Trigonal GaGeIO6 from first principles

This crystal was built from GaPbIO6 (P312) by replacing Pb by Ge.

Method
We optimised the atoms and lattice with plane-wave r2SCAN in our DFT code, keeping the symmetry. We then ran G0W0@r2SCAN (VASP) on the result. For comparison we relaxed it with PBEsol (our DFT code).

Computing times, on virtual CPUs of a shared AMD EPYC server
Method | k-points | One run
r2SCAN (our DFT code) | 6×6×5 | 51 s on 1 CPU
PBEsol (our DFT code) | 6×6×5 | 17 s on 1 CPU
r2SCAN+rVV10 (our DFT code) | 6×6×5 | 23 s on 1 CPU
HLE17 (VASP) | 6×6×5 | not given
HSE06 (our DFT code) | 4×4×3 | 52 s on 1 CPU
sX-LDA (VASP) | 4×4×3 | not given
G0W0@r2SCAN (VASP) | 3×3×3 | not given
evGW0@r2SCAN (VASP) | 3×3×3 | not given
G0W0+BSE (VASP) | 7×7×6 | not given
One run is the wall time to compute the 9-atom cell from scratch, at fixed geometry with those k-points, plus any analysis of its bands, orbitals and charges, which differs between methods. The time of a method with +BSE in its name includes its semilocal bands and screening, but not the run whose gap it borrows.

The G0W0@r2SCAN k-mesh misses a band edge, which was reached by a step of 0.65 eV along the r2SCAN bands. Spin-orbit coupling is left out of the properties listed below, though the crystal holds I. The formation energy's elemental references include the I2 molecule.

Structure
The crystal is trigonal (P312). Its primitive cell in POSCAR format:
GaGeIO6
1.0
-2.5552 4.4257 0
-2.5552 -4.4257 0
0 0 4.9171
O Ga I Ge
6 1 1 1
Direct
0.3752 0.0131 0.716
0.9869 0.3621 0.716
0.6379 0.6248 0.716
0.9869 0.6248 0.284
0.6379 0.0131 0.284
0.3752 0.3621 0.284
0.3333 0.6667 0.5
0.6667 0.3333 0.5
0 0 0

Stability
At 0 K, r2SCAN finds it unstable, with imaginary vibration at the zone centre (down to 80i cm⁻¹), though PBEsol finds no imaginary vibration at the zone centre.

Properties
Method | Band gap (eV) | Formation energy (eV/atom) | Volume per atom (Å³) | Bulk modulus (GPa)
r2SCAN | 1.64 | −0.910 | 12.36 | n/a
G0W0@r2SCAN | 2.91 | n/a | n/a | n/a
PBEsol | 0.92 | −0.946 | 12.30 | 108

In r2SCAN the gap is indirect; the valence edge is mainly O p and Ge s; the conduction edge is mainly O p and I s. The self-consistent evGW0@r2SCAN in the program VASP gives a band gap of 3.12 eV. Excitons were added by the Bethe-Salpeter equation (G0W0+BSE, in VASP), on r2SCAN bands moved rigidly to the gap of G0W0@r2SCAN. The equation's k-mesh and limited bands can put its refractive index 5% off, or 10% near the absorption edge. Too narrow a borrowed gap puts the excitons too low by as much, and an index too high. In G0W0+BSE, the mean refractive index at 589 nm is 2.43.